Relaxed structures: Ga4As3Bi

In Ga4As3Bi, every Bi atom was replaced by P or Sb. Each began in the structure of Ga4As3Bi, and the atoms and the lattice relaxed within its symmetry.

Ga4As3Bi (P-43m), relaxed in r2SCAN (VASP):
{"group": "P-43m", "cell": {"a": 5.84}, "sites": [["As", "3c", 0, 0.5, 0.5], ["Bi", "1a", 0, 0, 0], ["Ga", "4e", 0.2616, 0.2616, 0.2616]]}

Ga4As3Bi (P-43m), relaxed in PBEsol (VASP):
{"group": "P-43m", "cell": {"a": 5.83}, "sites": [["As", "3c", 0, 0.5, 0.5], ["Bi", "1a", 0, 0, 0], ["Ga", "4e", 0.2616, 0.2616, 0.2616]]}

Ga4As3Bi (P-43m), relaxed in LDA (GPAW):
{"group": "P-43m", "cell": {"a": 5.788}, "sites": [["As", "3c", 0, 0.5, 0.5], ["Bi", "1a", 0, 0, 0], ["Ga", "4e", 0.261, 0.261, 0.261]]}

Ga4As3Bi (P-43m), relaxed in SCAN0 (VASP):
{"group": "P-43m", "cell": {"a": 5.79}, "sites": [["As", "3c", 0, 0.5, 0.5], ["Bi", "1a", 0, 0, 0], ["Ga", "4e", 0.2614, 0.2614, 0.2614]]}

Ga4As3Bi (P-43m), relaxed in WC (SIESTA):
{"group": "P-43m", "cell": {"a": 5.878}, "sites": [["As", "3c", 0, 0.5, 0.5], ["Bi", "1a", 0, 0, 0], ["Ga", "4e", 0.2615, 0.2615, 0.2615]]}

Ga4As3P (P-43m), relaxed in r2SCAN (VASP):
{"group": "P-43m", "cell": {"a": 5.61}, "sites": [["As", "3c", 0, 0.5, 0.5], ["Ga", "4e", 0.2455, 0.2455, 0.2455], ["P", "1a", 0, 0, 0]]}

Ga4As3P (P-43m), relaxed in LDA (GPAW):
{"group": "P-43m", "cell": {"a": 5.581}, "sites": [["As", "3c", 0, 0.5, 0.5], ["Ga", "4e", 0.2459, 0.2459, 0.2459], ["P", "1a", 0, 0, 0]]}

Ga4As3P (P-43m), relaxed in HSE06 (VASP):
{"group": "P-43m", "cell": {"a": 5.623}, "sites": [["As", "3c", 0, 0.5, 0.5], ["Ga", "4e", 0.2456, 0.2456, 0.2456], ["P", "1a", 0, 0, 0]]}

Ga4As3Sb (P-43m), relaxed in r2SCAN (VASP):
{"group": "P-43m", "cell": {"a": 5.787}, "sites": [["As", "3c", 0, 0.5, 0.5], ["Ga", "4e", 0.2583, 0.2583, 0.2583], ["Sb", "1a", 0, 0, 0]]}

Ga4As3Sb (P-43m), relaxed in LDA (GPAW):
{"group": "P-43m", "cell": {"a": 5.738}, "sites": [["As", "3c", 0, 0.5, 0.5], ["Ga", "4e", 0.2578, 0.2578, 0.2578], ["Sb", "1a", 0, 0, 0]]}

Ga4As3Sb (P-43m), relaxed in HSE06 (VASP):
{"group": "P-43m", "cell": {"a": 5.794}, "sites": [["As", "3c", 0, 0.5, 0.5], ["Ga", "4e", 0.2582, 0.2582, 0.2582], ["Sb", "1a", 0, 0, 0]]}

Ga4As3Sb (P-43m), relaxed in WC (SIESTA):
{"group": "P-43m", "cell": {"a": 5.824}, "sites": [["As", "3c", 0, 0.5, 0.5], ["Ga", "4e", 0.2583, 0.2583, 0.2583], ["Sb", "1a", 0, 0, 0]]}
